Relaxed structures: CeOCl

In CeOCl, every Ce atom was replaced by Y or La. Each began in the structure of CeOCl, and the atoms and the lattice relaxed within its symmetry.

CeOCl (P4/nmm), spin-polarized, relaxed in PBE (VASP):
{"group": "P4/nmm", "origin": 2, "cell": {"a": 4.076, "c": 6.914}, "sites": [["Ce", "2c", 0.25, 0.25, 0.8277], ["Cl", "2c", 0.25, 0.25, 0.3685], ["O", "2a", 0.25, 0.75, 0]]}

YOCl (P4/nmm), held on the lattice of CeOCl, relaxed in PBE (VASP):
{"group": "P4/nmm", "origin": 2, "cell": {"a": 4.076, "c": 6.914}, "sites": [["Cl", "2c", 0.25, 0.25, 0.3631], ["O", "2a", 0.25, 0.75, 0], ["Y", "2c", 0.25, 0.25, 0.847]]}
